Relaxed structures: Sc3Zn2Ga

In Sc3Zn2Ga, every Sc atom was replaced by Ti, Y or Hf. Each began in the structure of Sc3Zn2Ga, and the atoms and the lattice relaxed within its symmetry.

Sc3Zn2Ga (P-3m1), relaxed in LDA (VASP):
{"group": "P-3m1", "cell": {"a": 4.612, "c": 5.654}, "sites": [["Ga", "1b", 0, 0, 0.5], ["Sc", "1a", 0, 0, 0], ["Sc", "2d", "1/3", "2/3", 0.3347], ["Zn", "2d", "1/3", "2/3", 0.8453]]}

Sc3Zn2Ga (P-3m1), relaxed in BEEF-vdW (VASP):
{"group": "P-3m1", "cell": {"a": 4.747, "c": 5.819}, "sites": [["Ga", "1b", 0, 0, 0.5], ["Sc", "1a", 0, 0, 0], ["Sc", "2d", "1/3", "2/3", 0.3351], ["Zn", "2d", "1/3", "2/3", 0.8451]]}

Sc3Zn2Ga (P-3m1), relaxed in r2SCAN+SOC (our DFT code):
{"group": "P-3m1", "cell": {"a": 4.711, "c": 5.777}, "sites": [["Ga", "1b", 0, 0, 0.5], ["Sc", "1a", 0, 0, 0], ["Sc", "2d", "1/3", "2/3", 0.3352], ["Zn", "2d", "1/3", "2/3", 0.8471]]}

Ti3Zn2Ga (P-3m1), relaxed in PBEsol (our DFT code):
{"group": "P-3m1", "cell": {"a": 4.395, "c": 5.386}, "sites": [["Ga", "1b", 0, 0, 0.5], ["Ti", "1a", 0, 0, 0], ["Ti", "2d", "1/3", "2/3", 0.338], ["Zn", "2d", "1/3", "2/3", 0.8456]]}

Ti3Zn2Ga (P-3m1), relaxed in LDA (VASP):
{"group": "P-3m1", "cell": {"a": 4.347, "c": 5.329}, "sites": [["Ga", "1b", 0, 0, 0.5], ["Ti", "1a", 0, 0, 0], ["Ti", "2d", "1/3", "2/3", 0.3383], ["Zn", "2d", "1/3", "2/3", 0.8461]]}

Ti3Zn2Ga (P-3m1), relaxed in BEEF-vdW (VASP):
{"group": "P-3m1", "cell": {"a": 4.466, "c": 5.471}, "sites": [["Ga", "1b", 0, 0, 0.5], ["Ti", "1a", 0, 0, 0], ["Ti", "2d", "1/3", "2/3", 0.3383], ["Zn", "2d", "1/3", "2/3", 0.8454]]}

Ti3Zn2Ga (P-3m1), relaxed in r2SCAN+SOC (our DFT code):
{"group": "P-3m1", "cell": {"a": 4.426, "c": 5.422}, "sites": [["Ga", "1b", 0, 0, 0.5], ["Ti", "1a", 0, 0, 0], ["Ti", "2d", "1/3", "2/3", 0.3376], ["Zn", "2d", "1/3", "2/3", 0.8455]]}

Y3Zn2Ga (P-3m1), relaxed in LDA (VASP):
{"group": "P-3m1", "cell": {"a": 4.923, "c": 6.036}, "sites": [["Ga", "1b", 0, 0, 0.5], ["Y", "1a", 0, 0, 0], ["Y", "2d", "1/3", "2/3", 0.3337], ["Zn", "2d", "1/3", "2/3", 0.8445]]}

Y3Zn2Ga (P-3m1), relaxed in BEEF-vdW (VASP):
{"group": "P-3m1", "cell": {"a": 5.069, "c": 6.213}, "sites": [["Ga", "1b", 0, 0, 0.5], ["Y", "1a", 0, 0, 0], ["Y", "2d", "1/3", "2/3", 0.3344], ["Zn", "2d", "1/3", "2/3", 0.8446]]}

Hf3Zn2Ga (P-3m1), relaxed in PBEsol (our DFT code):
{"group": "P-3m1", "cell": {"a": 4.622, "c": 5.659}, "sites": [["Ga", "1b", 0, 0, 0.5], ["Hf", "1a", 0, 0, 0], ["Hf", "2d", "1/3", "2/3", 0.3386], ["Zn", "2d", "1/3", "2/3", 0.8464]]}

Hf3Zn2Ga (P-3m1), relaxed in LDA (VASP):
{"group": "P-3m1", "cell": {"a": 4.573, "c": 5.6}, "sites": [["Ga", "1b", 0, 0, 0.5], ["Hf", "1a", 0, 0, 0], ["Hf", "2d", "1/3", "2/3", 0.3387], ["Zn", "2d", "1/3", "2/3", 0.8471]]}

Hf3Zn2Ga (P-3m1), relaxed in BEEF-vdW (VASP):
{"group": "P-3m1", "cell": {"a": 4.695, "c": 5.744}, "sites": [["Ga", "1b", 0, 0, 0.5], ["Hf", "1a", 0, 0, 0], ["Hf", "2d", "1/3", "2/3", 0.3386], ["Zn", "2d", "1/3", "2/3", 0.8461]]}

Hf3Zn2Ga (P-3m1), relaxed in r2SCAN+SOC (our DFT code):
{"group": "P-3m1", "cell": {"a": 4.652, "c": 5.689}, "sites": [["Ga", "1b", 0, 0, 0.5], ["Hf", "1a", 0, 0, 0], ["Hf", "2d", "1/3", "2/3", 0.3385], ["Zn", "2d", "1/3", "2/3", 0.8469]]}

Ti3Zn2Ga (P-3m1), held on the lattice of Sc3Zn2Ga, relaxed in r2SCAN (our DFT code):
{"group": "P-3m1", "cell": {"a": 4.711, "c": 5.777}, "sites": [["Ga", "1b", 0, 0, 0.5], ["Ti", "1a", 0, 0, 0], ["Ti", "2d", "1/3", "2/3", 0.3403], ["Zn", "2d", "1/3", "2/3", 0.8514]]}

Ti3Zn2Ga (P-3m1), held on the lattice of Sc3Zn2Ga, relaxed in PBEsol (our DFT code):
{"group": "P-3m1", "cell": {"a": 4.67, "c": 5.724}, "sites": [["Ga", "1b", 0, 0, 0.5], ["Ti", "1a", 0, 0, 0], ["Ti", "2d", "1/3", "2/3", 0.3412], ["Zn", "2d", "1/3", "2/3", 0.8515]]}

Ti3Zn2Ga (P-3m1), held on the lattice of Sc3Zn2Ga, relaxed in LDA (VASP):
{"group": "P-3m1", "cell": {"a": 4.613, "c": 5.655}, "sites": [["Ga", "1b", 0, 0, 0.5], ["Ti", "1a", 0, 0, 0], ["Ti", "2d", "1/3", "2/3", 0.3414], ["Zn", "2d", "1/3", "2/3", 0.8517]]}

Ti3Zn2Ga (P-3m1), held on the lattice of Sc3Zn2Ga, relaxed in BEEF-vdW (VASP):
{"group": "P-3m1", "cell": {"a": 4.747, "c": 5.819}, "sites": [["Ga", "1b", 0, 0, 0.5], ["Ti", "1a", 0, 0, 0], ["Ti", "2d", "1/3", "2/3", 0.3415], ["Zn", "2d", "1/3", "2/3", 0.8508]]}

Ti3Zn2Ga (P-3m1), held on the lattice of Sc3Zn2Ga, relaxed in r2SCAN+SOC (our DFT code):
{"group": "P-3m1", "cell": {"a": 4.711, "c": 5.777}, "sites": [["Ga", "1b", 0, 0, 0.5], ["Ti", "1a", 0, 0, 0], ["Ti", "2d", "1/3", "2/3", 0.3403], ["Zn", "2d", "1/3", "2/3", 0.8514]]}
